Relaxed structures: FeN

The outermost plane of Fe on both faces of a (110) film of FeN was replaced by Al, Mn or Ni. The film has 12 atoms in its cell. They relaxed, at the in-plane lattice that an earlier step gave it.

A (110) film of FeN, about 9 Å thick, relaxed in PBE (VASP):
12
Lattice="4.2335 0 0 0 2.9935 0 0 0 20.4838" pbc="T T F"
N 1.084 0 6.441
Fe 1.905 1.497 6.836
Fe 0.068 0 7.96
N 3.249 1.497 8.026
N 1.088 0 9.485
Fe 2.132 1.497 9.488
Fe 0.015 0 10.996
N 3.205 1.497 10.998
N 1.132 0 12.457
Fe 2.185 1.497 12.524
Fe 4.022 0 13.648
N 3.2 1.497 14.043

A (110) film of FeN, about 9 Å thick, relaxed in LDA (SIESTA):
12
Lattice="4.2335 0 0 0 2.9935 0 0 0 20.4838" pbc="T T F"
N 1.089 0 6.586
Fe 1.853 1.497 7.021
Fe 0.051 0 8.055
N 3.265 1.497 8.108
N 1.128 0 9.499
Fe 2.139 1.497 9.537
Fe 0.022 0 10.947
N 3.245 1.497 10.985
N 1.149 0 12.376
Fe 2.168 1.497 12.429
Fe 3.97 0 13.463
N 3.205 1.497 13.897

A (110) film of FeN, about 9 Å thick, with Al for the outermost Fe, relaxed in PBE (VASP):
12
Lattice="4.2335 0 0 0 2.9935 0 0 0 20.6014" pbc="T T F"
N 0.936 0 6.406
Al 1.846 1.497 6.682
N 3.219 1.497 7.96
Fe 0.049 0 8.113
N 1.196 0 9.489
Fe 2.28 1.497 9.6
Fe 0.163 0 11.001
N 3.312 1.497 11.112
Fe 2.165 1.497 12.488
N 1.102 0 12.641
Al 3.963 0 13.919
N 3.053 1.497 14.195

A (110) film of FeN, about 9 Å thick, with Al for the outermost Fe, relaxed in LDA (SIESTA):
12
Lattice="4.2335 0 0 0 2.9935 0 0 0 20.6014" pbc="T T F"
N 0.937 0 6.546
Al 1.835 1.497 6.817
N 3.238 1.497 8.045
Fe 0.034 0 8.193
N 1.215 0 9.517
Fe 2.267 1.497 9.627
Fe 0.15 0 10.974
N 3.331 1.497 11.084
Fe 2.15 1.497 12.408
N 1.121 0 12.556
Al 3.952 0 13.784
N 3.054 1.497 14.056

A (110) film of FeN, about 9 Å thick, with Mn for the outermost Fe, relaxed in PBE (VASP):
12
Lattice="4.2335 0 0 0 2.9935 0 0 0 20.6014" pbc="T T F"
N 1.064 0 6.474
Mn 1.799 1.497 6.985
N 3.244 1.497 8.013
Fe 0.048 0 8.104
N 1.158 0 9.531
Fe 2.213 1.497 9.562
Fe 0.096 0 11.039
N 3.275 1.497 11.07
Fe 2.164 1.497 12.497
N 1.128 0 12.588
Mn 3.916 0 13.616
N 3.18 1.497 14.127

A (110) film of FeN, about 9 Å thick, with Mn for the outermost Fe, relaxed in LDA (SIESTA):
12
Lattice="4.2335 0 0 0 2.9935 0 0 0 20.6014" pbc="T T F"
N 1.07 0 6.616
Mn 1.783 1.497 7.135
N 3.26 1.497 8.103
Fe 0.039 0 8.177
N 1.176 0 9.551
Fe 2.197 1.497 9.601
Fe 0.08 0 11.001
N 3.293 1.497 11.05
Fe 2.156 1.497 12.425
N 1.143 0 12.498
Mn 3.9 0 13.466
N 3.187 1.497 13.985

A (110) film of FeN, about 9 Å thick, with Ni for the outermost Fe, relaxed in PBE (VASP):
12
Lattice="4.2335 0 0 0 2.9935 0 0 0 20.6014" pbc="T T F"
N 1 0 6.556
Ni 1.941 1.497 6.771
Fe 0.059 0 8.021
N 3.259 1.497 8.094
N 1.108 0 9.553
Fe 2.158 1.497 9.566
Fe 0.041 0 11.035
N 3.225 1.497 11.048
N 1.143 0 12.508
Fe 2.176 1.497 12.58
Ni 4.058 0 13.831
N 3.116 1.497 14.045

A (110) film of FeN, about 9 Å thick, with Ni for the outermost Fe, relaxed in LDA (SIESTA):
12
Lattice="4.2335 0 0 0 2.9935 0 0 0 20.6014" pbc="T T F"
N 1.002 0 6.7
Ni 1.908 1.497 6.948
Fe 0.054 0 8.12
N 3.28 1.497 8.173
N 1.132 0 9.59
Fe 2.15 1.497 9.586
Fe 0.033 0 11.015
N 3.248 1.497 11.011
N 1.164 0 12.429
Fe 2.171 1.497 12.482
Ni 4.025 0 13.654
N 3.118 1.497 13.901
